Relaxed structures: SrPdP

Films of SrPdP with (11-20) faces were cut to different thicknesses. Each has the bulk's composition, and bare surfaces. Indices refer to the conventional cell of the ordered crystal (P-6m2). The in-plane lattice was held at the bulk's, and all atoms relaxed.

SrPdP (P-6m2), relaxed in PBEsol:
{"group": "P-6m2", "cell": {"a": 4.096, "c": 4.426}, "sites": [["P", "1f", "2/3", "1/3", 0.5], ["Pd", "1d", "1/3", "2/3", 0.5], ["Sr", "1a", 0, 0, 0]]}

SrPdP (P-6m2), relaxed in r2SCAN+D3(BJ)-ATM+SOC:
{"group": "P-6m2", "cell": {"a": 4.122, "c": 4.436}, "sites": [["P", "1f", "2/3", "1/3", 0.5], ["Pd", "1d", "1/3", "2/3", 0.5], ["Sr", "1a", 0, 0, 0]]}

The (11-20) surface of SrPdP (P-6m2), 6.1 Å film, relaxed in r2SCAN:
9
Lattice="4.4677 0 0 0 7.1609 0 0 0 17.0963" pbc="T T F"
Sr 0 3.648 6.458
P 2.234 5.924 6.517
Pd 2.234 1.096 6.715
Sr 0 0 8.548
P 2.234 2.488 8.548
Pd 2.234 4.82 8.548
Pd 2.234 1.096 10.381
Sr 0 3.648 10.638
P 2.234 5.924 10.579

The (11-20) surface of SrPdP (P-6m2), 6.1 Å film, relaxed in PBEsol:
9
Lattice="4.4256 0 0 0 7.0949 0 0 0 17.0963" pbc="T T F"
Sr 0 3.595 6.471
P 2.213 5.874 6.519
Pd 2.213 1.088 6.725
Sr 0 0.003 8.548
P 2.213 2.474 8.548
Pd 2.213 4.79 8.548
Pd 2.213 1.088 10.371
Sr 0 3.595 10.626
P 2.213 5.874 10.578

The (11-20) surface of SrPdP (P-6m2), 6.1 Å film, relaxed in r2SCAN+D3(BJ)-ATM+SOC:
9
Lattice="4.4357 0 0 0 7.1389 0 0 0 17.0963" pbc="T T F"
Sr 0 3.63 6.449
P 2.218 5.905 6.51
Pd 2.218 1.096 6.712
Sr 0 0 8.548
P 2.218 2.483 8.548
Pd 2.218 4.81 8.548
Pd 2.218 1.096 10.384
Sr 0 3.63 10.647
P 2.218 5.905 10.587

The (11-20) surface of SrPdP (P-6m2), 8.2 Å film, relaxed in r2SCAN:
12
Lattice="4.4677 0 0 0 7.1609 0 0 0 19.1444" pbc="T T F"
Sr 0 3.669 6.477
P 2.234 5.96 6.487
Pd 2.234 1.126 6.669
Sr 0 -0.001 8.495
Pd 2.234 4.762 8.48
P 2.234 2.386 8.602
P 2.234 5.966 10.543
Sr 0 3.58 10.65
Pd 2.234 1.182 10.664
Pd 2.234 4.706 12.475
Sr 0 0.089 12.667
P 2.234 2.38 12.657

The (11-20) surface of SrPdP (P-6m2), 8.2 Å film, relaxed in PBEsol:
12
Lattice="4.4256 0 0 0 7.0949 0 0 0 19.1444" pbc="T T F"
Sr 0 3.623 6.504
P 2.213 5.909 6.509
Pd 2.213 1.12 6.691
Pd 2.213 4.719 8.492
Sr 0 7.094 8.506
P 2.213 2.367 8.612
P 2.213 5.915 10.532
Sr 0 3.546 10.639
Pd 2.213 1.171 10.652
Pd 2.213 4.667 12.453
Sr 0 0.076 12.64
P 2.213 2.362 12.636

The (11-20) surface of SrPdP (P-6m2), 8.2 Å film, relaxed in r2SCAN+D3(BJ)-ATM+SOC:
12
Lattice="4.4357 0 0 0 7.1389 0 0 0 19.1444" pbc="T T F"
Sr 0 3.651 6.473
P 2.218 5.941 6.487
Pd 2.218 1.125 6.67
Sr 0 0 8.501
Pd 2.218 4.75 8.483
P 2.218 2.381 8.602
P 2.218 5.95 10.543
Sr 0 3.569 10.644
Pd 2.218 1.18 10.661
Pd 2.218 4.695 12.475
Sr 0 0.082 12.671
P 2.218 2.371 12.658

The (11-20) surface of SrPdP (P-6m2), 10.2 Å film, relaxed in r2SCAN:
15
Lattice="4.4677 0 0 0 7.1609 0 0 0 21.1925" pbc="T T F"
Sr 0 3.699 6.421
P 2.234 6.015 6.491
Pd 2.234 1.181 6.651
Pd 2.234 4.729 8.438
Sr 0 7.141 8.511
P 2.234 2.379 8.6
Pd 2.234 1.143 10.596
Sr 0 3.575 10.596
P 2.234 5.863 10.596
P 2.234 2.379 12.592
Sr 0 7.141 12.682
Pd 2.234 4.729 12.755
Pd 2.234 1.181 14.542
P 2.234 6.015 14.702
Sr 0 3.699 14.772

The (11-20) surface of SrPdP (P-6m2), 10.2 Å film, relaxed in PBEsol:
15
Lattice="4.4256 0 0 0 7.0949 0 0 0 21.1925" pbc="T T F"
Sr 0 3.643 6.468
P 2.213 5.956 6.519
Pd 2.213 1.169 6.687
Pd 2.213 4.698 8.463
Sr 0 7.08 8.527
P 2.213 2.367 8.625
Pd 2.213 1.123 10.596
Sr 0 3.543 10.596
P 2.213 5.815 10.596
P 2.213 2.367 12.568
Pd 2.213 4.698 12.729
Sr 0 7.08 12.665
Pd 2.213 1.169 14.506
Sr 0 3.643 14.724
P 2.213 5.956 14.673

The (11-20) surface of SrPdP (P-6m2), 10.2 Å film, relaxed in r2SCAN+D3(BJ)-ATM+SOC:
15
Lattice="4.4357 0 0 0 7.1389 0 0 0 21.1925" pbc="T T F"
Sr 0 3.676 6.423
P 2.218 5.99 6.489
Pd 2.218 1.176 6.657
Pd 2.218 4.723 8.444
Sr 0 7.121 8.52
P 2.218 2.378 8.604
Pd 2.218 1.139 10.596
Sr 0 3.565 10.596
P 2.218 5.849 10.596
P 2.218 2.378 12.589
Pd 2.218 4.723 12.748
Sr 0 7.121 12.672
Pd 2.218 1.176 14.536
P 2.218 5.99 14.703
Sr 0 3.676 14.77
